Computed properties of ScNbGa2 (Pmm2)

The starting structure is that of HfZr (P-6m2), with Zr replaced by Ga and Hf replaced by equal parts of Sc and Nb in one ordered arrangement.

How was it computed?
We optimised the atoms and lattice with plane-wave PBEsol in VASP, keeping the symmetry. We then ran r2SCAN (VASP) on the result. For comparison we relaxed it with the machine-learned potential PET-OMAD-S.

Computing times, on virtual CPUs of a shared server
Method | k-points | One run
PBEsol (VASP) | 13×8×7 | 2.2 min on 2 CPUs
r2SCAN (VASP) | 13×8×7 | 6 min on 2 CPUs
PET-OMAD-S | n/a | under 1 s on 1 CPU
One run is the wall time to compute the 4-atom cell from scratch, at fixed geometry with those k-points, plus any analysis of its bands, orbitals and charges, which differs between methods.

The density of states is a broadened average over interpolated bands, and can be 20% or more from the value at the Fermi level itself. The Fermi velocity is from interpolated bands, which at times puts it 10 to 20% too low.

Where are the atoms?
The crystal is orthorhombic (Pmm2). Its primitive cell in POSCAR format:
ScNbGa2
1.0
2.9006 0 0
0 4.5763 0
0 0 5.3451
Sc Ga Nb
1 2 1
Direct
0 0.5 0.6677
0 0 0.0181
0.5 0 0.4692
0.5 0.5 0.1784

What does the calculation predict?
Formation energy (eV/atom): PBEsol gives −0.275, PET-OMAD-S gives −0.306
Volume per atom (Å³): PBEsol gives 17.74, PET-OMAD-S gives 17.73
Density of states at E_F (states/eV per atom): PBEsol gives 0.70, r2SCAN gives 0.63
Mean Fermi velocity (10⁵ m/s): PBEsol gives 3.1, r2SCAN gives 3.3

It has no band gap in PBEsol, and the states at the Fermi level are mainly Nb d and Sc d.

What is known of its stability?
At 0 K, PET-OMAD-S finds a vibration that is very soft or unstable.